Relaxed structures: Pb2BiTaO6

In Pb2BiTaO6, every Pb atom was replaced by Sn or Ba. Each began in the structure of Pb2BiTaO6, and the atoms and the lattice relaxed within its symmetry.

Pb2BiTaO6 (R-3), unstable to distortion according to a learned potential, relaxed in PBEsol (CP2K):
{"group": "R-3", "cell": {"a": 6.146, "c": 13.994}, "sites": [["Bi", "3a", 0, 0, 0], ["O", "18f", 0.0484, 0.6066, 0.2512], ["Pb", "6c", 0, 0, 0.2639], ["Ta", "3b", 0, 0, 0.5]]}

Sn2BiTaO6 (R-3), unstable to distortion according to a learned potential, relaxed in PBE (VASP):
{"group": "R-3", "cell": {"a": 6.233, "c": 13.61}, "sites": [["Bi", "3a", 0, 0, 0], ["O", "18f", 0.0493, 0.7761, 0.5925], ["Sn", "6c", 0, 0, 0.276], ["Ta", "3b", 0, 0, 0.5]]}

Sn2BiTaO6 (R-3), unstable to distortion according to a learned potential, relaxed in PBEsol (CP2K):
{"group": "R-3", "cell": {"a": 6.204, "c": 13.364}, "sites": [["Bi", "3a", 0, 0, 0], ["O", "18f", 0.0441, 0.7724, 0.5915], ["Sn", "6c", 0, 0, 0.2689], ["Ta", "3b", 0, 0, 0.5]]}

Ba2BiTaO6 (R-3), relaxed in PBEsol (CP2K):
{"group": "R-3", "cell": {"a": 6.117, "c": 14.705}, "sites": [["Ba", "6c", 0, 0, 0.2516], ["Bi", "3a", 0, 0, 0], ["O", "18f", 0.0328, 0.5699, 0.2443], ["Ta", "3b", 0, 0, 0.5]]}

Sn2BiTaO6 (R-3), held on the lattice of Pb2BiTaO6, relaxed in PBE (VASP):
{"group": "R-3", "cell": {"a": 6.152, "c": 14.213}, "sites": [["Bi", "3a", 0, 0, 0], ["O", "18f", 0.0553, 0.7775, 0.5896], ["Sn", "6c", 0, 0, 0.2813], ["Ta", "3b", 0, 0, 0.5]]}

Sn2BiTaO6 (R-3), held on the lattice of Pb2BiTaO6, relaxed in PBEsol (CP2K):
{"group": "R-3", "cell": {"a": 6.146, "c": 13.994}, "sites": [["Bi", "3a", 0, 0, 0], ["O", "18f", 0.0512, 0.7752, 0.5885], ["Sn", "6c", 0, 0, 0.2741], ["Ta", "3b", 0, 0, 0.5]]}
